Relaxed structures: ZrTiO4

Films of ZrTiO4 were cut with (001) or (010) faces. Each has the bulk's composition, and bare surfaces. Indices refer to the conventional cell of the ordered crystal (P21212). The in-plane lattice was held at the bulk's, and all atoms relaxed.

The (001) surface of ZrTiO4 (P21212), 11.4 Å film, relaxed in PBE (GPAW):
24
Lattice="4.7608 0 0 0 5.1226 0 0 0 23.5209" pbc="T T F"
O 1.418 1.716 6.802
O 3.343 3.407 6.802
Zr 2.38 0 6.866
O 3.513 0.888 8.177
Ti 2.38 2.561 8.187
O 1.248 4.234 8.177
Ti 0 0 9.503
O 1.071 1.638 9.58
O 3.69 3.484 9.58
O 3.699 0.805 10.943
O 1.062 4.318 10.943
Zr 0 2.561 11.163
Zr 2.38 0 12.358
O 1.319 1.756 12.577
O 3.442 3.366 12.577
O 3.452 0.923 13.94
O 1.309 4.2 13.94
Ti 2.38 2.561 14.018
Ti 0 0 15.334
O 1.133 1.673 15.344
O 3.628 3.449 15.344
O 3.798 0.845 16.719
Zr 0 2.561 16.655
O 0.963 4.277 16.719

The (010) surface of ZrTiO4 (P21212), 12.8 Å film, relaxed in PBE (GPAW):
30
Lattice="5.6927 0 0 0 4.7608 0 0 0 25.0692" pbc="T T F"
O 3.848 3.466 6.557
O 0.901 3.765 6.61
Zr 2.298 2.519 7.4
Ti 5.112 4.424 7.452
O 3.595 0.94 8.086
O 0.657 1.339 8.277
O 2.096 3.369 9.149
O 4.988 3.612 9.118
Ti 0.449 2.229 9.905
Zr 3.312 0.043 9.962
O 4.961 1.109 10.844
O 1.988 1.327 10.793
O 0.7 3.519 11.659
O 3.642 3.725 11.689
Ti 5.311 0 12.535
Zr 2.377 2.38 12.535
O 3.642 1.036 13.38
O 0.7 1.242 13.41
O 4.961 3.651 14.225
O 1.988 3.434 14.276
Zr 3.312 4.718 15.107
Ti 0.449 2.532 15.164
O 2.096 1.392 15.92
O 4.988 1.149 15.951
O 0.657 3.422 16.792
O 3.595 3.821 16.983
Ti 5.112 0.336 17.617
Zr 2.298 2.242 17.669
O 0.901 0.996 18.459
O 3.848 1.294 18.512
